Magnetic moments of RbAgNiF5 (Imma)

The starting structure is that of CsPdNiF5 (Imma), with Pd replaced by Ag, and Cs replaced by Rb.

Method
VASP relaxed the atoms and the lattice in PBE+U, with PBE PAW potentials (F, Ni_pv, Rb_sv, Ag), a 520 eV cutoff, Gaussian smearing of 0.05 eV, U = 6.2 eV on Ni d and 5×5×5 k-points along the computed cell's own vectors. r2SCAN was run once at that geometry, with no U, from the same starting spins. The spins are collinear and spin–orbit coupling is left out, so no moment has an orbital part. An atom's moment is the part within a sphere round it, so the atoms' moments needn't add up to the cell's. In a test, such moments on V to Ni lay typically 0.2 to 0.4 μB from measured ordered moments. In a test, a search of spin orders like the one below ended with antiparallel spins for three in four known antiferromagnets, and with parallel ones for seven in eight ferromagnets.

Computing times, on virtual CPUs of a shared server
Method | k-points | Work | Runs | Total CPU time
PBE+U (VASP) | 5×5×5 | 1 cell of 16 atoms, relaxed | 8 | 6.2 h
r2SCAN (VASP) | 5×5×5 | 1 cell of 16 atoms, fixed geometry | 1 | 1.9 h
A total includes any relaxation, mostly from another method's geometry, and further runs for band edges, spin states, other properties or references, whose cells and meshes can differ.

The PBE+U formation energy is against the pure elements, each relaxed by the same method but with no U on Ni. It includes the fitted corrections of Wang et al. (2021) that the Materials Project uses: −0.462 eV for each F and −2.541 eV for each Ni. In a test on known compounds, such values lay typically 0.05 eV per atom from measured enthalpies, and over 0.18 in one case of ten. It doesn't show whether the crystal is stable against other compounds.

Structure
The crystal is orthorhombic, Imma (No. 74), with a = 6.259 Å, b = 7.597 Å, c = 11.184 Å. These and the sites are of the conventional cell, and the computed one has 16 atoms.

Element | Site | Position | Spin moment in PBE+U (μB) | Spin moment in r2SCAN (μB)
F | 16j | 0.2379, 0.0567, 0.1172 | −0.08 | −0.06
F | 4e | 0, 3/4, 0.0610 | 0.03 | 0.05
Ni | 4a | 0, 0, 0 | 1.81 | 1.67
Rb | 4e | 0, 1/4, 0.5966 | 0.00 | 0.00
Ag | 4c | 1/4, 1/4, 1/4 | −0.49 | −0.49

Results
Property | Method and value
Net spin moment of the 16-atom cell | PBE+U gives 2.00 μB, r2SCAN gives 2.00 μB
Formation energy | PBE+U gives −2.201 eV/atom
Volume | PBE+U gives 16.62 Å³ per atom

In PBE+U the state given has antiparallel spins that don't cancel, and a gap at the computed k-points. Its spins started with sizes of 1 μB on Ni. The crystal was first relaxed from a start with parallel spins, and one other pattern of signs was then tried at that geometry. The first state is the one given. The other had antiparallel spins that cancel, and lay 147 meV per atom of Ni above it. An order that wasn't tried may lie lower. The relaxation kept the symmetry of the atoms and their starting spins. Any distortions of under 0.02 Å were then averaged out.